Tetragonal Fe4Ni2CdGa from first principles

This crystal was built from Fe2NiGa (F-43m) by making a 1 + 1 superlattice of Ga and Al (001) planes, then replacing Al by Cd.

r2SCAN: meta-GGA DFT (VASP), gave the structure
PBEsol: plane-wave DFT (VASP), relaxed for itself
r2SCAN-L: meta-GGA DFT (VASP), at the r2SCAN geometry

Computing times, on virtual CPUs of a shared Intel Xeon server
Method | k-points | One run
r2SCAN (VASP) | 9×9×7 | not given
r2SCAN (GPAW) | 9×9×7 | 5.7 min on 8 CPUs
PBEsol (VASP) | 9×9×7 | not given
r2SCAN-L (VASP) | 9×9×7 | not given
PBEsol+DMFT (w2dynamics) | 12×12×8 | not given
One run is the wall time to compute the 8-atom cell from scratch, at fixed geometry with those k-points, plus any analysis of its bands, orbitals and charges, which differs between methods. DMFT's k-points and times are for primitive cells, which can have fewer atoms, and one run covers its bands and all the iterations of its loop.

r2SCAN tends to overstate a metal's moments. r2SCAN-L is an orbital-free form of r2SCAN, which takes the density's Laplacian in place of the kinetic energy density. The density of states is a broadened average over interpolated bands, and can be 20% or more from the value at the Fermi level itself. Bulk Fe4Ni2CdGa was computed with parallel spins. At its relaxed geometry under PBEsol, the lower of two antiparallel starts ends about 65 meV per magnetic atom higher, and no other order was tried.

The crystal is tetragonal (P-4m2). Its primitive cell in POSCAR format:
Fe4Ni2CdGa
1.0
4.1163 0 0
0 4.1163 0
0 0 5.9498
Fe Ni Cd Ga
4 2 1 1
Direct
0 0 0.9876
0.5 0.5 0.5124
0.5 0 0.25
0 0.5 0.75
0.5 0.5 0.9808
0 0 0.5192
0 0.5 0.25
0.5 0 0.75

Property | r2SCAN | PBEsol | r2SCAN-L
Formation energy (eV/atom) | 0.026 | 0.035 | n/a
Spin moment per atom (μB) | 1.43 | 1.22 | 1.31
Volume per atom (Å³) | 12.60 | 12.10 | n/a
Density of states at E_F (states/eV per atom) | 0.74 | 0.70 | 0.72

It has no band gap in r2SCAN, and the states at the Fermi level are mainly Fe d and Ni d. The machine-learned potential MACE-MPA-0 has no result, as it relaxes the crystal to another structure. Dynamical mean-field theory (PBEsol+DMFT in w2dynamics; U = 6.6 eV and J = 0.82 eV on Fe d; U = 8.5 eV and J = 0.93 eV on Ni d) describes the paramagnet at 600 K. Such results depend on U and J. The paramagnet is a bad metal, in which d electrons of Fe scatter too strongly to form quasiparticles, so it has no mass enhancement. It has unscreened d moments of up to 2.5 μB.

In r2SCAN it is unstable against its elements.